Relaxed structures: IrCoAl2

A uniaxial stress strained IrCoAl2 along [001]. Positive strain is tensile. The atoms and the rest of the lattice relaxed, so that the only stress is the imposed one.

IrCoAl2 (P4/mmm), +1.2% uniaxial strain along [001], spin-polarized, relaxed in PBEsol (VASP):
{"group": "P4/mmm", "cell": {"a": 2.911, "c": 5.866}, "sites": [["Al", "2g", 0, 0, 0.2654], ["Co", "1d", 0.5, 0.5, 0.5], ["Ir", "1c", 0.5, 0.5, 0]]}

IrCoAl2 (P4/mmm), +2.4% uniaxial strain along [001], spin-polarized, relaxed in PBEsol (VASP):
{"group": "P4/mmm", "cell": {"a": 2.9, "c": 5.935}, "sites": [["Al", "2g", 0, 0, 0.2653], ["Co", "1d", 0.5, 0.5, 0.5], ["Ir", "1c", 0.5, 0.5, 0]]}

IrCoAl2 (P4/mmm), +3.6% uniaxial strain along [001], spin-polarized, relaxed in PBEsol (VASP):
{"group": "P4/mmm", "cell": {"a": 2.889, "c": 6.005}, "sites": [["Al", "2g", 0, 0, 0.2651], ["Co", "1d", 0.5, 0.5, 0.5], ["Ir", "1c", 0.5, 0.5, 0]]}

IrCoAl2 (P4/mmm), +3.6% uniaxial strain along [001], other dimensions held, spin-polarized, relaxed in PBEsol (VASP):
{"group": "P4/mmm", "cell": {"a": 2.921, "c": 6.005}, "sites": [["Al", "2g", 0, 0, 0.2645], ["Co", "1d", 0.5, 0.5, 0.5], ["Ir", "1c", 0.5, 0.5, 0]]}
